Crystal record: CaInAlS4 (Cmcm)

The starting structure is a calculated one from the Alexandria database (agm005059796).

The geometry is from r2SCAN (our DFT code, 500 eV cutoff) under symmetry constraints. Single-point runs followed with the hybrid HSE06 (our DFT code).

Computing times, on virtual CPUs of a shared AMD EPYC server
Method | k-points | One run
r2SCAN (our DFT code) | 4×4×3 | 46 s on 1 CPU
r2SCAN+rVV10 (our DFT code) | 4×4×3 | 26 s on 1 CPU
mTASK (VASP) | 4×4×3 | not given
B3LYP (VASP) | 2×2×2 | not given
HSE06 (our DFT code) | 2×2×2 | 55 s on 1 CPU
One run is the wall time to compute the 14-atom cell from scratch, at fixed geometry with those k-points, plus any analysis of its bands, orbitals and charges, which differs between methods.

The formation energy's elemental references include the S8 molecule. For the thermal conductivity, force constants were fitted to randomly displaced supercells, with k-meshes of their own, for the phonons' Boltzmann equation with three-phonon, four-phonon and isotope scattering. The crystal is perfect, ordered and at its 0 K volume, and conduction and scattering by electrons are left out. With r2SCAN or PBEsol, half of about 90 measured crystals came within a fifth and nine in ten within a factor of 2, not counting the softest and most anharmonic, for which no value is given. Heat that tunnels between modes is added, by Wigner's formula. A random alloy can conduct several times less than an ordered one, and tens of times less if its masses differ widely. A learned potential lacks long-range dipole forces, and is typically 10 to 25% from DFT.

The crystal is orthorhombic (Cmcm). Its primitive cell in extended XYZ format, in Å:
14
Lattice="3.7779 -5.7939 0 3.7779 5.7939 0 0 0 7.7324" pbc="T T T"
Al 3.778 1.638 5.799
Al 3.778 -1.638 1.933
S 3.778 -2.989 0.144
S 3.778 2.989 7.589
S 3.778 2.989 4.01
S 3.778 -2.989 3.723
S 5.505 0.142 5.799
S 2.05 -0.142 1.933
S 5.505 -0.142 1.933
S 2.05 0.142 5.799
Ca 0 0 3.866
Ca 0 0 0
In 3.778 -1.688 5.799
In 3.778 1.688 1.933

At 0 K, r2SCAN finds no imaginary vibration at the zone centre, though PBEsol in our DFT code finds a vibration that is very soft or unstable.

Method | Band gap (eV) | Formation energy (eV/atom) | Volume per atom (Å³) | Mean lattice thermal conductivity at 300 K (W/(m K))
r2SCAN | 1.92 | −1.433 | 24.18 | 5.43
HSE06 | 2.55 | n/a | n/a | n/a

In r2SCAN the gap is direct; the valence edge is mainly S p. Local-orbital PBEsol in the program GPAW disagrees on the band gap, giving 1.27 eV. LDA in the program VASP disagrees on the band gap, giving 1.27 eV.